Relaxed structures: BaSnF6

In BaSnF6, every Ba atom was replaced by Mg, Zn or Sr. Each began in the structure of BaSnF6, and the atoms and the lattice relaxed within its symmetry.

BaSnF6 (R-3), relaxed in r2SCAN (our DFT code):
{"group": "R-3", "cell": {"a": 7.408, "c": 7.383}, "sites": [["Ba", "3a", 0, 0, 0], ["F", "18f", 0.0672, 0.2346, 0.6656], ["Sn", "3b", 0, 0, 0.5]]}

BaSnF6 (R-3), relaxed in PBEsol (our DFT code):
{"group": "R-3", "cell": {"a": 7.422, "c": 7.357}, "sites": [["Ba", "3a", 0, 0, 0], ["F", "18f", 0.0738, 0.2361, 0.6675], ["Sn", "3b", 0, 0, 0.5]]}

BaSnF6 (R-3), relaxed in LDA (Quantum ESPRESSO):
{"group": "R-3", "cell": {"a": 7.23, "c": 7.232}, "sites": [["Ba", "3a", 0, 0, 0], ["F", "18f", 0.061, 0.2366, 0.6701], ["Sn", "3b", 0, 0, 0.5]]}

BaSnF6 (R-3), relaxed in r2SCAN+SOC (our DFT code):
{"group": "R-3", "cell": {"a": 7.407, "c": 7.383}, "sites": [["Ba", "3a", 0, 0, 0], ["F", "18f", 0.067, 0.2346, 0.6656], ["Sn", "3b", 0, 0, 0.5]]}

BaSnF6 (R-3), relaxed in HSE06 (our DFT code):
{"group": "R-3", "cell": {"a": 7.521, "c": 7.473}, "sites": [["Ba", "3a", 0, 0, 0], ["F", "18f", 0.085, 0.2348, 0.6629], ["Sn", "3b", 0, 0, 0.5]]}

MgSnF6 (R-3), unstable to distortion according to a learned potential, relaxed in r2SCAN (our DFT code):
{"group": "R-3", "cell": {"a": 6.677, "c": 7.057}, "sites": [["F", "18f", 0.0713, 0.2545, 0.6781], ["Mg", "3a", 0, 0, 0], ["Sn", "3b", 0, 0, 0.5]]}

MgSnF6 (R-3), unstable to distortion according to a learned potential, relaxed in PBEsol (our DFT code):
{"group": "R-3", "cell": {"a": 6.696, "c": 7.072}, "sites": [["F", "18f", 0.0726, 0.2547, 0.679], ["Mg", "3a", 0, 0, 0], ["Sn", "3b", 0, 0, 0.5]]}

MgSnF6 (R-3), unstable to distortion according to a learned potential, relaxed in r2SCAN+SOC (our DFT code):
{"group": "R-3", "cell": {"a": 6.677, "c": 7.059}, "sites": [["F", "18f", 0.0714, 0.2545, 0.678], ["Mg", "3a", 0, 0, 0], ["Sn", "3b", 0, 0, 0.5]]}

MgSnF6 (R-3), unstable to distortion according to a learned potential, relaxed in HSE06 (our DFT code):
{"group": "R-3", "cell": {"a": 6.721, "c": 7.264}, "sites": [["F", "18f", 0.0748, 0.4941, 0.3361], ["Mg", "3a", 0, 0, 0], ["Sn", "3b", 0, 0, 0.5]]}

MgSnF6 (R-3), unstable to distortion according to a learned potential, relaxed in LDA (SIESTA):
{"group": "R-3", "cell": {"a": 6.537, "c": 6.859}, "sites": [["F", "18f", 0.0566, 0.2514, 0.6914], ["Mg", "3a", 0, 0, 0], ["Sn", "3b", 0, 0, 0.5]]}

ZnSnF6 (R-3), unstable to distortion according to a learned potential, relaxed in r2SCAN (our DFT code):
{"group": "R-3", "cell": {"a": 6.611, "c": 7.094}, "sites": [["F", "18f", 0.0723, 0.2578, 0.6768], ["Sn", "3b", 0, 0, 0.5], ["Zn", "3a", 0, 0, 0]]}

ZnSnF6 (R-3), unstable to distortion according to a learned potential, relaxed in PBEsol (our DFT code):
{"group": "R-3", "cell": {"a": 6.618, "c": 7.14}, "sites": [["F", "18f", 0.0735, 0.2589, 0.6766], ["Sn", "3b", 0, 0, 0.5], ["Zn", "3a", 0, 0, 0]]}

ZnSnF6 (R-3), unstable to distortion according to a learned potential, relaxed in r2SCAN+SOC (our DFT code):
{"group": "R-3", "cell": {"a": 6.609, "c": 7.101}, "sites": [["F", "18f", 0.0717, 0.2579, 0.6764], ["Sn", "3b", 0, 0, 0.5], ["Zn", "3a", 0, 0, 0]]}

ZnSnF6 (R-3), unstable to distortion according to a learned potential, relaxed in HSE06 (our DFT code):
{"group": "R-3", "cell": {"a": 6.667, "c": 7.466}, "sites": [["F", "18f", 0.0694, 0.492, 0.3288], ["Sn", "3b", 0, 0, 0.5], ["Zn", "3a", 0, 0, 0]]}

ZnSnF6 (R-3), unstable to distortion according to a learned potential, relaxed in LDA (SIESTA):
{"group": "R-3", "cell": {"a": 6.454, "c": 6.869}, "sites": [["F", "18f", 0.0563, 0.2545, 0.6916], ["Sn", "3b", 0, 0, 0.5], ["Zn", "3a", 0, 0, 0]]}

SrSnF6 (R-3), relaxed in r2SCAN (our DFT code):
{"group": "R-3", "cell": {"a": 7.15, "c": 7.142}, "sites": [["F", "18f", 0.0666, 0.2397, 0.674], ["Sn", "3b", 0, 0, 0.5], ["Sr", "3a", 0, 0, 0]]}

SrSnF6 (R-3), relaxed in PBEsol (our DFT code):
{"group": "R-3", "cell": {"a": 7.171, "c": 7.14}, "sites": [["F", "18f", 0.0701, 0.2404, 0.6752], ["Sn", "3b", 0, 0, 0.5], ["Sr", "3a", 0, 0, 0]]}

SrSnF6 (R-3), relaxed in LDA (Quantum ESPRESSO):
{"group": "R-3", "cell": {"a": 6.967, "c": 6.996}, "sites": [["F", "18f", 0.061, 0.2418, 0.6793], ["Sn", "3b", 0, 0, 0.5], ["Sr", "3a", 0, 0, 0]]}

SrSnF6 (R-3), relaxed in r2SCAN+SOC (our DFT code):
{"group": "R-3", "cell": {"a": 7.15, "c": 7.142}, "sites": [["F", "18f", 0.0666, 0.2397, 0.6739], ["Sn", "3b", 0, 0, 0.5], ["Sr", "3a", 0, 0, 0]]}

SrSnF6 (R-3), relaxed in HSE06 (our DFT code):
{"group": "R-3", "cell": {"a": 7.249, "c": 7.235}, "sites": [["F", "18f", 0.0781, 0.2396, 0.6704], ["Sn", "3b", 0, 0, 0.5], ["Sr", "3a", 0, 0, 0]]}

SrSnF6 (R-3), held on the lattice of BaSnF6, relaxed in r2SCAN (our DFT code):
{"group": "R-3", "cell": {"a": 7.407, "c": 7.384}, "sites": [["F", "18f", 0.0932, 0.5253, 0.3337], ["Sn", "3b", 0, 0, 0.5], ["Sr", "3a", 0, 0, 0]]}

SrSnF6 (R-3), held on the lattice of BaSnF6, relaxed in PBEsol (our DFT code):
{"group": "R-3", "cell": {"a": 7.422, "c": 7.357}, "sites": [["F", "18f", 0.0929, 0.5293, 0.3356], ["Sn", "3b", 0, 0, 0.5], ["Sr", "3a", 0, 0, 0]]}

SrSnF6 (R-3), held on the lattice of BaSnF6, relaxed in r2SCAN+SOC (our DFT code):
{"group": "R-3", "cell": {"a": 7.407, "c": 7.383}, "sites": [["F", "18f", 0.0932, 0.5246, 0.3337], ["Sn", "3b", 0, 0, 0.5], ["Sr", "3a", 0, 0, 0]]}

SrSnF6 (R-3), held on the lattice of BaSnF6, relaxed in LDA (SIESTA):
{"group": "R-3", "cell": {"a": 7.2, "c": 7.206}, "sites": [["F", "18f", 0.0724, 0.2401, 0.677], ["Sn", "3b", 0, 0, 0.5], ["Sr", "3a", 0, 0, 0]]}
